Relaxed structures: MgSe

In MgSe, one Se atom in 24 was replaced by C or Sn. All runs used one cell of 48 atoms, in which the atoms and the lattice relaxed.

C substituting for Se in MgSe (P63mc), 1 in 24, spin-polarized, relaxed in r2SCAN:
{"group": "R3", "cell": {"a": 14.567, "c": 20.238}, "sites": [["C", "3a", 0, 0, 0.7046], ["Mg", "3a", 0, 0, 0.1663], ["Mg", "3a", 0, 0, 0.4993], ["Mg", "3a", 0, 0, 0.8191], ["Mg", "9b", 0.0013, 0.667, 0.0012], ["Mg", "9b", 0.002, 0.1695, 0.3335], ["Mg", "9b", 0.0026, 0.5017, 0.1689], ["Mg", "9b", 0.1504, 0.0005, 0.6741], ["Mg", "9b", 0.1668, 0.3355, 0.1681], ["Mg", "9b", 0.1669, 0.8329, 0.8318], ["Mg", "9b", 0.1672, 0.4994, 0.664], ["Se", "3a", 0, 0, 0.0391], ["Se", "3a", 0, 0, 0.3727], ["Se", "9b", 0.0001, 0.1672, 0.2067], ["Se", "9b", 0.0006, 0.4986, 0.7072], ["Se", "9b", 0.0013, 0.6668, 0.8741], ["Se", "9b", 0.0032, 0.5012, 0.3717], ["Se", "9b", 0.1635, 0, 0.869], ["Se", "9b", 0.1639, 0.0001, 0.5451], ["Se", "9b", 0.1683, 0.337, 0.3751]]}

C substituting for Se in MgSe (P63mc), 1 in 24, spin-polarized, relaxed in PBEsol:
{"group": "R3", "cell": {"a": 14.564, "c": 20.112}, "sites": [["C", "3a", 0, 0, 0.7048], ["Mg", "3a", 0, 0, 0.1666], ["Mg", "3a", 0, 0, 0.4992], ["Mg", "3a", 0, 0, 0.818], ["Mg", "9b", 0.0015, 0.6669, 0.0017], ["Mg", "9b", 0.0021, 0.1697, 0.3337], ["Mg", "9b", 0.003, 0.502, 0.1696], ["Mg", "9b", 0.149, 0.0007, 0.6753], ["Mg", "9b", 0.167, 0.3358, 0.1685], ["Mg", "9b", 0.167, 0.8329, 0.8314], ["Mg", "9b", 0.1671, 0.0011, 0.9972], ["Se", "3a", 0, 0, 0.0388], ["Se", "3a", 0, 0, 0.3721], ["Se", "9b", 0.0001, 0.1634, 0.8683], ["Se", "9b", 0.0001, 0.1673, 0.2063], ["Se", "9b", 0.0006, 0.4984, 0.7071], ["Se", "9b", 0.0017, 0.6671, 0.8739], ["Se", "9b", 0.0034, 0.5011, 0.3707], ["Se", "9b", 0.1636, 0.0002, 0.5455], ["Se", "9b", 0.1682, 0.3373, 0.3752]]}

Sn substituting for Se in MgSe (P63mc), 1 in 24, spin-polarized, relaxed in r2SCAN:
{"group": "R3", "cell": {"a": 14.728, "c": 20.464}, "sites": [["Mg", "3a", 0, 0, 0.1665], ["Mg", "3a", 0, 0, 0.5034], ["Mg", "3a", 0, 0, 0.8453], ["Mg", "9b", 0.0001, 0.1829, 0.6647], ["Mg", "9b", 0.0003, 0.6684, 0.6662], ["Mg", "9b", 0.0012, 0.5012, 0.8329], ["Mg", "9b", 0.0034, 0.1676, 0.001], ["Mg", "9b", 0.1653, 0.0033, 0.3337], ["Mg", "9b", 0.1667, 0.8331, 0.499], ["Mg", "9b", 0.1668, 0.8323, 0.8338], ["Se", "3a", 0, 0, 0.0399], ["Se", "3a", 0, 0, 0.3763], ["Se", "9b", 0.0001, 0.6661, 0.2065], ["Se", "9b", 0.0001, 0.1659, 0.2072], ["Se", "9b", 0.0005, 0.1694, 0.8748], ["Se", "9b", 0.0069, 0.5036, 0.0399], ["Se", "9b", 0.1645, 0.4974, 0.2054], ["Se", "9b", 0.1649, 0.8312, 0.04], ["Se", "9b", 0.1698, 0.8299, 0.7078], ["Sn", "3a", 0, 0, 0.7026]]}

Sn substituting for Se in MgSe (P63mc), 1 in 24, spin-polarized, relaxed in PBEsol:
{"group": "R3", "cell": {"a": 14.726, "c": 20.346}, "sites": [["Mg", "3a", 0, 0, 0.1782], ["Mg", "3a", 0, 0, 0.4998], ["Mg", "3a", 0, 0, 0.8382], ["Mg", "9b", 0.0002, 0.1833, 0.9986], ["Mg", "9b", 0.0004, 0.6686, 0.9996], ["Mg", "9b", 0.0013, 0.5011, 0.1664], ["Mg", "9b", 0.0037, 0.1677, 0.3343], ["Mg", "9b", 0.1651, 0.0035, 0.6675], ["Mg", "9b", 0.1665, 0.833, 0.8326], ["Mg", "9b", 0.1669, 0.8322, 0.1675], ["Se", "3a", 0, 0, 0.3727], ["Se", "3a", 0, 0, 0.7103], ["Se", "9b", 0.0001, 0.1658, 0.5404], ["Se", "9b", 0.0001, 0.6662, 0.5396], ["Se", "9b", 0.0005, 0.1695, 0.2075], ["Se", "9b", 0.0072, 0.5039, 0.373], ["Se", "9b", 0.1643, 0.4972, 0.5387], ["Se", "9b", 0.1647, 0.8309, 0.373], ["Se", "9b", 0.1699, 0.8296, 0.0409], ["Sn", "3a", 0, 0, 0.035]]}
